Relaxed structures: Ti4GaAl3

Biaxial strain was applied to Ti4GaAl3 in the (010) plane. Positive strain is tensile. Indices refer to the conventional cell of the ordered crystal (Pmmm). On the tetragonal axes of the simpler crystal in which Al and Ga aren't told apart, (010) is of the type {100}. The atoms and the rest of the lattice relaxed, so that the only stress is the imposed one.

Ti4GaAl3 (Pmmm), +0.5% biaxial strain in the (010) plane, relaxed in PBE:
{"group": "Pmmm", "cell": {"a": 2.839, "b": 5.62, "c": 8.128}, "sites": [["Al", "1a", 0, 0, 0], ["Al", "1c", 0, 0, 0.5], ["Al", "1e", 0, 0.5, 0], ["Ga", "1g", 0, 0.5, 0.5], ["Ti", "4v", 0.5, 0.2504, 0.2519]]}

Ti4GaAl3 (Pmmm), +1% biaxial strain in the (010) plane, relaxed in PBE:
{"group": "Pmmm", "cell": {"a": 2.853, "b": 5.601, "c": 8.169}, "sites": [["Al", "1a", 0, 0, 0], ["Al", "1c", 0, 0, 0.5], ["Al", "1e", 0, 0.5, 0], ["Ga", "1g", 0, 0.5, 0.5], ["Ti", "4v", 0.5, 0.2503, 0.2519]]}

Ti4GaAl3 (Pmmm), +1.5% biaxial strain in the (010) plane, relaxed in PBE:
{"group": "Pmmm", "cell": {"a": 2.867, "b": 5.582, "c": 8.209}, "sites": [["Al", "1a", 0, 0, 0], ["Al", "1c", 0, 0, 0.5], ["Al", "1e", 0, 0.5, 0], ["Ga", "1g", 0, 0.5, 0.5], ["Ti", "4v", 0.5, 0.2502, 0.2519]]}

Ti4GaAl3 (Pmmm), +1.5% biaxial strain in the (010) plane, other dimensions held, relaxed in PBE:
{"group": "Pmmm", "cell": {"a": 2.867, "b": 5.639, "c": 8.209}, "sites": [["Al", "1a", 0, 0, 0], ["Al", "1c", 0, 0, 0.5], ["Al", "1e", 0, 0.5, 0], ["Ga", "1g", 0, 0.5, 0.5], ["Ti", "4v", 0.5, 0.2503, 0.252]]}
